Nb2Co3Cu (R-3m)

The starting structure is that of NbCo2 (Fd-3m), with 1/4 of the Co replaced by Cu in one ordered arrangement.

How was it computed?
The geometry is from r2SCAN (our DFT code, 500 eV cutoff) under symmetry constraints. Values from the hybrid HSE06 (our DFT code), PBEsol (our DFT code) and the machine-learned potential SevenNet-0 follow a separate relaxation.

Computing times, on virtual CPUs of a shared AMD EPYC server
Method | k-points | One run
r2SCAN (our DFT code) | 9×9×9 | 58 s on 1 CPU
r2SCAN (VASP) | 9×9×9 | not given
PBEsol (our DFT code) | 9×9×9 | 32 s on 1 CPU
MVS (VASP) | 9×9×9 | not given
revTPSS (VASP) | 9×9×9 | not given
HSE06 (our DFT code) | 7×7×7 | 46 s on 4 CPUs
SevenNet-0 | n/a | under 1 s on 1 CPU
One run is the wall time to compute the 6-atom cell from scratch, at fixed geometry with those k-points, plus any analysis of its bands, orbitals and charges, which differs between methods.

The properties listed below are for a state with no moment on Co. HSE06 tends to make a metal's bands too wide and its moments too large, so a GGA is often nearer to measurement. The density of states is a broadened average over interpolated bands, and can be 20% or more from the value at the Fermi level itself.

Where are the atoms?
The crystal is trigonal (R-3m). Its primitive cell in extended XYZ format, in Å:
6
Lattice="0 -3.8186 2.7678 -2.397 -3.8186 -1.3839 2.397 -3.8186 -1.3839" pbc="T T T"
Co 1.198 -1.909 -0.692
Co -1.198 -1.909 -0.692
Co 0 -1.909 1.384
Cu 0 0 0
Nb 0 -4.284 0
Nb 0 -7.172 0

What does the calculation predict?
Property | r2SCAN | HSE06 | PBEsol | SevenNet-0
Formation energy (eV/atom) | 0.061 | 0.397 | −0.093 | −0.061
Volume per atom (Å³) | 12.67 | 12.62 | 12.49 | 12.95
Bulk modulus (GPa) | n/a | 226 | 242 | 209
Density of states at E_F (states/eV per atom) | 1.24 | 0.55 | 1.36 | n/a
Shear modulus (GPa) | n/a | 108 | 110 | 55
Debye temperature from elasticity (K) | n/a | 485 | 490 | 352
Highest phonon at Γ (cm⁻¹) | n/a | 406 | 388 | 324

It has no band gap in r2SCAN, and the states at the Fermi level are mainly Co d and Nb d. It has none in HSE06 either.

What is known of its stability?
At 0 K, PBEsol finds it unstable, with imaginary vibration at the zone centre (down to 93i cm⁻¹). In r2SCAN it is unstable against its elements.